Relaxed structures: PtBi2

In PtBi2, every Bi atom was replaced by Sn, Sb or Pb. Each began in the structure of PtBi2, and the atoms and the lattice relaxed within its symmetry.

PtSn2 (P31m), relaxed in PBE (GPAW):
{"group": "P31m", "cell": {"a": 6.565, "c": 5.636}, "sites": [["Pt", "3c", 0, 0.2688, 0.997], ["Sn", "1a", 0, 0, 0.3648], ["Sn", "2b", "1/3", "2/3", 0.2289], ["Sn", "3c", 0, 0.6127, 0.7149]]}

PtSb2 (P-3m1), relaxed in PBE (GPAW) (doubtful):
{"group": "P-3m1", "cell": {"a": 3.995, "c": 5.314}, "sites": [["Pt", "1b", 0, 0, 0.5], ["Sb", "2d", "1/3", "2/3", 0.2345]]}

PtSn2 (P31m), held on the lattice of PtBi2, relaxed in PBE (GPAW):
{"group": "P31m", "cell": {"a": 6.685, "c": 6.3}, "sites": [["Pt", "3c", 0, 0.2693, 0.0005], ["Sn", "1a", 0, 0, 0.3316], ["Sn", "2b", "1/3", "2/3", 0.2006], ["Sn", "3c", 0, 0.6233, 0.7413]]}
